Relaxed structures: BiVS2Se2

In BiVS2Se2, every Bi atom was replaced by P, Sc, As or In. Each began in the structure of BiVS2Se2, and the atoms and the lattice relaxed within its symmetry.

InVS2Se2 (P3m1), held on the lattice of BiVS2Se2, spin-polarized, relaxed in PBE+D3(BJ):
{"group": "P3m1", "cell": {"a": 3.427, "c": 12.695}, "sites": [["In", "1c", "2/3", "1/3", 0.7641], ["S", "1a", 0, 0, 0.8882], ["S", "1c", "2/3", "1/3", 0.3611], ["Se", "1a", 0, 0, 0.6053], ["Se", "1c", "2/3", "1/3", 0.1267], ["V", "1a", 0, 0, 0.2546]]}
